Computed properties of CsRb4CuSb2 (R-3m)

CsRb4CuSb2 was built from Cs5CuSb2 (R-3m) by replacing 80% of the Cs by Rb in an ordered pattern.

Method
VASP relaxed the cell in HSE06, with PBE PAW potentials (Cu, Rb_sv, Sb_GW, Cs_sv), a 500 eV cutoff, Gaussian smearing of 0.02 eV, 25% exact exchange screened at 0.2 1/Å, and energies, forces and stresses corrected to twice the k-points along each axis by r2SCAN's change. A copy was also relaxed with r2SCAN (VASP) and the machine-learned potential SevenNet-0.

Computing times, on virtual CPUs of a shared Intel Xeon server
Method | k-points | One run
HSE06 (VASP) | 3×3×3 | 6.5 min on 16 CPUs
r2SCAN (VASP) | 5×5×5 | 4.2 min on 6 CPUs
TPSS (VASP) | 5×5×5 | 12 min on 2 CPUs
revM06 (VASP) | 3×3×3 | 3.7 min on 16 CPUs
SevenNet-0 | n/a | under 1 s on 1 CPU
One run is the wall time to compute the 8-atom cell from scratch, at fixed geometry with those k-points, plus any analysis of its bands, orbitals and charges, which differs between methods. Semilocal runs correct the energies, forces and stresses of HSE06 (VASP) for a coarse k-mesh, and a single run's time leaves them out.

Spin-orbit coupling is left out of the properties listed below, though the crystal holds Sb. The HSE06 k-mesh is coarse, which can put its gap about 0.05 eV off.

Structure
{"space_group": "R-3m (No. 166, hexagonal axes)", "abc_angstrom": [6.259, 6.259, 29.324], "angles": [90, 90, 120], "sites": [["Cu", "3b", 0, 0, 0.5], ["Sb", "6c", 0, 0, 0.4144], ["Cs", "3a", 0, 0, 0], ["Rb", "6c", 0, 0, 0.1372], ["Rb", "6c", 0, 0, 0.2827]]}

Stability
At 0 K, SevenNet-0 finds a vibration that is very soft or unstable. Its HSE06 energy of mixing from Cs5CuSb2 and Rb5CuSb2 in the R-3m structure is −8 meV/atom.

Properties
Method | Band gap (eV) | Formation energy (eV/atom) | Volume per atom (Å³) | Bulk modulus (GPa)
HSE06 | 1.34 | −0.411 | 41.45 | n/a
r2SCAN | 1.23 | −0.481 | 40.81 | n/a
SevenNet-0 | n/a | −0.322 | 42.18 | 13

In HSE06 the gap is indirect; the conduction edge is mainly Sb s, Rb s and Cu d. revM06 typically makes a semiconductor's gap 1.3 eV too wide. The hybrid revM06 in the program VASP disagrees on the band gap, giving 2.45 eV. Local-orbital optB88-vdW in the program SIESTA disagrees on the band gap, giving 0.82 eV.